Relaxed structures: Mg3Zn4S7

One point defect at a time was put into Mg3Zn4S7: Mg vacancy (site 1 of 3); Zn vacancy (site 2 of 4); Zn vacancy (site 3 of 4). The perfect cell has 42 atoms. Its lattice was held, and the atoms relaxed.

A neutral Mg vacancy (site 1 of 3) in Mg3Zn4S7 (Cm), 42-atom cell, spin-polarized, relaxed in r2SCAN:
41
Lattice="6.4552 -5.8288 -0.0041 -6.4552 -5.8288 0.0041 1.181 0 -11.6439" pbc="T T T"
Mg 1.13 -7.824 -11.642
Mg 1.13 -3.834 -11.642
S -1.246 -7.764 -11.077
S -1.246 -3.893 -11.077
S 5.198 -5.829 -11.039
Zn 4.706 -7.78 -9.872
Zn -1.826 -5.829 -9.878
Zn 4.706 -3.878 -9.872
S 2.374 -7.766 -9.519
S -4.111 -5.829 -9.504
S 2.374 -3.892 -9.519
Zn 1.785 -9.733 -8.358
Zn 1.785 -1.924 -8.358
Zn 1.778 -5.829 -8.339
S -0.524 -9.702 -7.869
S -0.541 -5.829 -7.88
S -0.524 -1.955 -7.869
Zn -1.133 -7.768 -6.674
Zn 5.327 -5.829 -6.693
Zn -1.133 -3.89 -6.674
S -3.449 -7.768 -6.354
S 3.005 -5.829 -6.356
S -3.449 -3.89 -6.354
Mg 2.372 -7.772 -5.046
Mg -4.088 -5.829 -5.033
Mg 2.372 -3.885 -5.046
S -0.04 -7.769 -4.599
S 6.406 -5.829 -4.619
S -0.04 -3.889 -4.599
Zn -0.586 -9.724 -3.356
Zn -0.572 -5.829 -3.364
Zn -0.586 -1.933 -3.356
S 3.572 -7.793 -2.937
S -2.858 -5.829 -2.932
S 3.572 -3.864 -2.937
Mg -3.555 -7.747 -1.614
Mg 3.01 -5.829 -1.635
Mg -3.555 -3.911 -1.614
S 0.501 -9.76 -1.335
S 0.564 -5.829 -1.312
S 0.501 -1.898 -1.335

A neutral Mg vacancy (site 1 of 3) in Mg3Zn4S7 (Cm), 42-atom cell, spin-polarized, relaxed in PBEsol (doubtful):
41
Lattice="6.4256 -5.7981 -0.0069 -6.4256 -5.7981 0.0069 1.1807 0 -11.606" pbc="T T T"
S -1.246 -7.729 -11.017
S 5.273 -5.798 -10.985
S -1.246 -3.867 -11.017
Zn 4.681 -7.704 -9.85
Zn -1.836 -5.798 -9.84
Zn 4.681 -3.892 -9.85
S 2.362 -7.73 -9.485
S -4.118 -5.798 -9.509
S 2.362 -3.866 -9.485
Zn 1.78 -9.695 -8.342
Zn 1.764 -5.798 -8.329
Zn 1.78 -1.901 -8.342
S -0.541 -5.798 -7.856
S -0.519 -9.652 -7.842
S -0.519 -1.945 -7.842
Zn -1.124 -7.728 -6.656
Zn 5.307 -5.798 -6.68
Zn -1.124 -3.868 -6.656
S 2.996 -5.798 -6.359
S -3.427 -7.726 -6.347
S -3.427 -3.871 -6.347
Mg 2.366 -7.73 -5.031
Mg -4.068 -5.798 -5.012
Mg 2.366 -3.866 -5.031
S -0.047 -7.73 -4.585
S 6.364 -5.798 -4.609
S -0.047 -3.867 -4.585
Zn -0.574 -9.671 -3.337
Zn -0.556 -5.798 -3.349
Zn -0.574 -1.925 -3.337
S 3.565 -7.749 -2.925
S -2.828 -5.798 -2.919
S 3.565 -3.847 -2.925
Mg -3.55 -7.708 -1.598
Mg 3.033 -5.798 -1.578
Mg -3.55 -3.889 -1.598
S 0.484 -9.77 -1.322
S 0.57 -5.798 -1.313
S 0.484 -1.826 -1.322
Mg -0.055 -7.806 -0.011
Mg -0.055 -3.79 -0.011

A neutral Zn vacancy (site 2 of 4) in Mg3Zn4S7 (Cm), 42-atom cell, spin-polarized, relaxed in r2SCAN:
41
Lattice="6.4552 -5.8288 -0.0041 -6.4552 -5.8288 0.0041 1.181 0 -11.6439" pbc="T T T"
Mg 1.14 -7.759 -11.587
Mg 7.578 -5.829 -11.643
Mg 1.14 -3.899 -11.587
S -1.252 -7.774 -11.081
S 5.207 -5.829 -11.077
S -1.252 -3.884 -11.081
Zn -1.779 -5.829 -9.869
Zn 4.669 -7.767 -9.842
Zn 4.669 -3.89 -9.842
S 2.389 -7.828 -9.491
S -4.102 -5.829 -9.509
S 2.389 -3.829 -9.491
Zn 1.795 -9.709 -8.315
Zn 1.795 -1.948 -8.315
S -0.515 -9.719 -7.863
S -0.612 -5.829 -7.873
S -0.515 -1.938 -7.863
Zn -1.115 -7.768 -6.686
Zn 5.292 -5.829 -6.684
Zn -1.115 -3.89 -6.686
S 3.011 -5.829 -6.447
S -3.438 -7.757 -6.331
S -3.438 -3.9 -6.331
Mg 2.379 -7.732 -5.108
Mg 2.379 -3.926 -5.108
Mg -4.081 -5.829 -5.021
S -0.029 -7.769 -4.604
S 6.409 -5.829 -4.603
S -0.029 -3.889 -4.604
Zn -0.599 -9.706 -3.388
Zn -0.586 -5.829 -3.382
Zn -0.599 -1.952 -3.388
S 3.568 -7.765 -2.961
S 3.568 -3.893 -2.961
S -2.873 -5.829 -2.911
Mg -3.522 -7.787 -1.633
Mg 2.943 -5.829 -1.633
Mg -3.522 -3.871 -1.633
S 0.517 -9.703 -1.323
S 0.528 -5.829 -1.314
S 0.517 -1.954 -1.323

A neutral Zn vacancy (site 2 of 4) in Mg3Zn4S7 (Cm), 42-atom cell, spin-polarized, relaxed in PBEsol (doubtful):
41
Lattice="6.4256 -5.7981 -0.0069 -6.4256 -5.7981 0.0069 1.1807 0 -11.606" pbc="T T T"
Mg 7.547 -5.798 -11.602
Mg 1.144 -7.715 -11.523
Mg 1.144 -3.881 -11.523
S -1.253 -7.728 -11.019
S 5.178 -5.798 -11.016
S -1.253 -3.868 -11.019
Zn 4.642 -7.735 -9.797
Zn -1.755 -5.798 -9.78
Zn 4.642 -3.861 -9.797
S -4.078 -5.798 -9.462
S 2.379 -7.752 -9.421
S 2.379 -3.845 -9.421
Zn 1.792 -9.65 -8.296
Zn 1.792 -1.947 -8.296
S -0.513 -5.798 -7.859
S -0.508 -9.661 -7.829
S -0.508 -1.935 -7.829
Zn -1.107 -7.686 -6.685
Zn 5.261 -5.798 -6.668
Zn -1.107 -3.91 -6.685
S 2.984 -5.798 -6.524
S -3.415 -7.718 -6.322
S -3.415 -3.878 -6.322
Mg 2.373 -7.668 -5.12
Mg 2.373 -3.928 -5.12
Mg -4.064 -5.798 -5.004
S -0.036 -7.724 -4.598
S 6.365 -5.798 -4.596
S -0.036 -3.873 -4.598
Zn -0.595 -9.649 -3.386
Zn -0.578 -5.798 -3.375
Zn -0.595 -1.947 -3.386
S 3.555 -7.721 -2.968
S 3.555 -3.875 -2.968
S -2.851 -5.798 -2.899
Mg -3.503 -7.75 -1.618
Mg 2.934 -5.798 -1.622
Mg -3.503 -3.846 -1.618
S 0.504 -9.646 -1.327
S 0.52 -5.798 -1.315
S 0.504 -1.95 -1.327

A neutral Zn vacancy (site 3 of 4) in Mg3Zn4S7 (Cm), 42-atom cell, spin-polarized, relaxed in r2SCAN:
41
Lattice="6.4552 -5.8288 -0.0041 -6.4552 -5.8288 0.0041 1.181 0 -11.6439" pbc="T T T"
Mg 1.12 -7.769 -11.63
Mg 7.579 -5.829 -11.625
Mg 1.12 -3.888 -11.63
S -1.259 -7.767 -11.083
S 5.202 -5.829 -11.073
S -1.259 -3.891 -11.083
Zn -1.782 -5.829 -9.865
Zn 4.685 -7.77 -9.842
Zn 4.685 -3.887 -9.842
S 2.361 -7.77 -9.52
S -4.096 -5.829 -9.498
S 2.361 -3.888 -9.52
Zn 1.772 -9.712 -8.316
Zn 1.808 -5.829 -8.308
Zn 1.772 -1.946 -8.316
S -0.516 -9.63 -7.897
S -0.525 -5.829 -7.876
S -0.516 -2.028 -7.897
Zn -1.127 -7.773 -6.665
Zn -1.127 -3.885 -6.665
S 3.018 -5.829 -6.369
S -3.441 -7.765 -6.343
S -3.441 -3.893 -6.343
Mg 2.403 -7.754 -5.064
Mg -4.119 -5.829 -5.059
Mg 2.403 -3.903 -5.064
S -0.025 -7.768 -4.597
S 6.41 -5.829 -4.573
S -0.025 -3.889 -4.597
Zn -0.596 -9.732 -3.404
Zn -0.594 -5.829 -3.394
Zn -0.596 -1.925 -3.404
S 3.576 -7.776 -2.927
S -2.884 -5.829 -2.942
S 3.576 -3.882 -2.927
Mg -3.527 -7.768 -1.638
Mg 2.94 -5.829 -1.629
Mg -3.527 -3.89 -1.638
S 0.517 -9.715 -1.323
S 0.521 -5.829 -1.325
S 0.517 -1.942 -1.323

A neutral Zn vacancy (site 3 of 4) in Mg3Zn4S7 (Cm), 42-atom cell, spin-polarized, relaxed in PBEsol (doubtful):
41
Lattice="6.4256 -5.7981 -0.0069 -6.4256 -5.7981 0.0069 1.1807 0 -11.606" pbc="T T T"
Mg 1.116 -7.729 -11.586
Mg 7.546 -5.798 -11.588
Mg 1.116 -3.867 -11.586
S -1.261 -7.729 -11.021
S 5.171 -5.798 -11.015
S -1.261 -3.868 -11.021
Zn 4.675 -7.728 -9.779
Zn -1.77 -5.798 -9.812
Zn 4.675 -3.868 -9.779
S 2.358 -7.724 -9.474
S -4.074 -5.798 -9.453
S 2.358 -3.872 -9.474
Zn 1.752 -9.655 -8.288
Zn 1.752 -1.942 -8.288
Zn 1.808 -5.798 -8.246
S -0.512 -9.62 -7.839
S -0.516 -5.798 -7.842
S -0.512 -1.976 -7.839
Zn -1.112 -7.745 -6.654
Zn -1.112 -3.851 -6.654
S 3.091 -5.798 -6.378
S -3.415 -7.725 -6.336
S -3.415 -3.871 -6.336
Mg 2.395 -7.685 -5.074
Mg 2.395 -3.911 -5.074
Mg -4.118 -5.798 -5.042
S -0.032 -7.73 -4.586
S 6.35 -5.798 -4.618
S -0.032 -3.866 -4.586
Zn -0.587 -9.701 -3.414
Zn -0.592 -5.798 -3.396
Zn -0.587 -1.896 -3.414
S 3.568 -7.733 -2.931
S -2.863 -5.798 -2.937
S 3.568 -3.863 -2.931
Mg -3.509 -7.731 -1.627
Mg 2.931 -5.798 -1.622
Mg -3.509 -3.866 -1.627
S 0.504 -9.664 -1.336
S 0.509 -5.798 -1.335
S 0.504 -1.933 -1.336
